Hg2Sb2Te5 (P3m1)

This crystal was derived from Hg2Sb2Te5 (P-3m1; itself made from Ge2Sb2Te5 by substitution) by rearranging the Sb and Hg atoms into a pattern of space group P3m1.

Method
We optimised the atoms and lattice with plane-wave PBEsol in Quantum ESPRESSO, keeping the symmetry. We then ran r2SCAN (VASP) on the result. For comparison we relaxed it with the machine-learned potential PET-MAD-S 1.6.

Computing times, on virtual CPUs of a shared server
Method | k-points | One run
PBEsol (Quantum ESPRESSO) | 8×8×1 | 2.3 min on 8 CPUs
r2SCAN (VASP) | 8×8×1 | not given
PET-MAD-S 1.6 | n/a | under 1 s on 1 CPU
One run is the wall time to compute the 18-atom cell from scratch, at fixed geometry with those k-points, plus any analysis of its bands, orbitals and charges, which differs between methods.

A machine-learned potential finds that this structure, once disturbed, distorts and gains at least 31 meV per atom. The density of states is a broadened average over interpolated bands, and can be 20% or more from the value at the Fermi level itself.

Structure
The crystal is trigonal (P3m1). Its primitive cell in POSCAR format:
Hg2Sb2Te5
1.0
2.1674 3.7541 0
-4.3349 0 0
0 0 32.2966
Sb Hg Te
4 4 10
Direct
0 0 0.3279
0 0 0.6679
0.6667 0.3333 0.4458
0.6667 0.3333 0.9468
0 0 0.8327
0 0 0.1633
0.3333 0.6667 0.0591
0.3333 0.6667 0.5579
0 0 0.0018
0 0 0.5014
0.3333 0.6667 0.3904
0.3333 0.6667 0.8918
0.6667 0.3333 0.1083
0.6667 0.3333 0.6091
0.6667 0.3333 0.2764
0.6667 0.3333 0.7886
0.3333 0.6667 0.2107
0.3333 0.6667 0.72

Stability
At 0 K, PET-MAD-S 1.6 finds it unstable, with imaginary vibration at the zone centre (down to 39i cm⁻¹). In PBEsol another ordering, of space group P-3m1, lies 28 meV/atom lower.

Properties
Formation energy (eV/atom): PBEsol gives −0.069, PET-MAD-S 1.6 gives −0.079
Volume per atom (Å³): PBEsol gives 29.20, PET-MAD-S 1.6 gives 31.10
Density of states within 0.4 eV of E_F (states/eV per atom): PBEsol gives 0.43, r2SCAN gives 0.37

It has no band gap in PBEsol.